Relaxed structures: GaB2N3

Biaxial strain was applied to GaB2N3 in the (001) plane. Positive strain is tensile. Indices refer to the conventional cell of the ordered crystal (Imm2). The atoms and the rest of the lattice relaxed, so that the only stress is the imposed one.

GaB2N3 (Imm2), -1.6% biaxial strain in the (001) plane, relaxed in PBEsol (VASP):
{"group": "Imm2", "cell": {"a": 2.68, "b": 8.1, "c": 4.005}, "sites": [["B", "4d", 0, 0.1713, 0.9951], ["Ga", "2b", 0, 0.5, 0.998], ["N", "2a", 0, 0, 0.8258], ["N", "4d", 0, 0.3095, 0.718]]}

GaB2N3 (Imm2), -0.8% biaxial strain in the (001) plane, relaxed in PBEsol (VASP):
{"group": "Imm2", "cell": {"a": 2.702, "b": 8.166, "c": 3.984}, "sites": [["B", "4d", 0, 0.1713, 0.9949], ["Ga", "2b", 0, 0.5, 0.9978], ["N", "2a", 0, 0, 0.8257], ["N", "4d", 0, 0.3095, 0.7183]]}

GaB2N3 (Imm2), +0.8% biaxial strain in the (001) plane, relaxed in PBEsol (VASP):
{"group": "Imm2", "cell": {"a": 2.746, "b": 8.298, "c": 3.942}, "sites": [["B", "4d", 0, 0.1713, 0.0054], ["Ga", "2b", 0, 0.5, 0.0026], ["N", "2a", 0, 0, 0.1746], ["N", "4d", 0, 0.3097, 0.281]]}

GaB2N3 (Imm2), +1.6% biaxial strain in the (001) plane, relaxed in PBEsol (VASP):
{"group": "Imm2", "cell": {"a": 2.767, "b": 8.364, "c": 3.92}, "sites": [["B", "4d", 0, 0.1713, 0.0056], ["Ga", "2b", 0, 0.5, 0.0027], ["N", "2a", 0, 0, 0.1747], ["N", "4d", 0, 0.3097, 0.2807]]}

GaB2N3 (Imm2), +1.6% biaxial strain in the (001) plane, other dimensions held, relaxed in PBEsol (VASP):
{"group": "Imm2", "cell": {"a": 2.767, "b": 8.364, "c": 3.963}, "sites": [["B", "4d", 0, 0.1713, 0.0058], ["Ga", "2b", 0, 0.5, 0.002], ["N", "2a", 0, 0, 0.175], ["N", "4d", 0, 0.3098, 0.2807]]}
